Crystal record: YNi2Zn (R-3m)

YNi2Zn was built from YNi2Ga (R-3m) by replacing Ga by Zn.

Method
The geometry is from r2SCAN (our DFT code, 500 eV cutoff) under symmetry constraints. Values from the hybrid HSE06 (our DFT code) follow a separate relaxation.

Computing times, on virtual CPUs of a shared AMD EPYC server
Method | k-points | One run
r2SCAN (our DFT code) | 11×11×11 | 49 s on 1 CPU
r2SCAN-L (VASP) | 11×11×11 | not given
TPSS (VASP) | 11×11×11 | not given
HSE06 (our DFT code) | 9×9×9 | 29 s on 6 CPUs
One run is the wall time to compute the 4-atom cell from scratch, at fixed geometry with those k-points, plus any analysis of its bands, orbitals and charges, which differs between methods.

The properties listed below are for a state with no moment on Ni. The plasma energy is the unscreened one, from the bands' slopes on the Fermi surface, which was sampled on a fine grid of its own, and not on the k-mesh. It is not the plasmon's energy, which is shifted by transitions between bands. Among metals that have been measured, Drude fits to optical data mostly come within 10% of such values for simple and noble metals. They are up to about 40% lower for transition metals and their compounds, and lower still for strongly correlated ones. The mean over directions is a root mean square, and can be far from the value in any one direction: here the values in the basal plane and along c differ by a factor of up to 1.6. The resistivity is only the part that phonons cause in a perfect, ordered crystal, by the Boltzmann equation with harmonic phonons and no thermal expansion. In tests, half of 74 compounds measured 1.1 to 2 times r2SCAN's value, or 1.2 to 2.1 times PBEsol's, in part from their defects. A quarter measured more, carbides often several times as much, and a few about a third less than was computed. The mean over directions is the inverse of the mean conductivity, and is near a polycrystal's value. HSE06 tends to make a metal's bands too wide and its moments too large, so a GGA is often nearer to measurement.

Structure
data_YNi2Zn
_symmetry_space_group_name_H-M 'R-3m'
_symmetry_Int_Tables_number 166
_cell_length_a 4.103
_cell_length_b 4.103
_cell_length_c 13.501
_cell_angle_alpha 90
_cell_angle_beta 90
_cell_angle_gamma 120
loop_
_atom_site_label
_atom_site_fract_x
_atom_site_fract_y
_atom_site_fract_z
Ni1 0 0 0.1995
Zn1 0 0 0.5
Y1 0 0 0

Properties
Method | Formation energy (eV/atom) | Volume per atom (Å³) | Resistivity from phonons at 300 K (mean over directions), in μΩ cm | Drude plasma energy (mean over directions), in eV
r2SCAN | −0.370 | 16.40 | 14.5 | 4.80
HSE06 | −0.380 | 16.45 | n/a | n/a

It has no band gap in r2SCAN, and the states at the Fermi level are mainly Ni d and Y d. It has none in HSE06 either.

Stability
At 0 K, r2SCAN finds no imaginary vibration in a supercell of 256 atoms.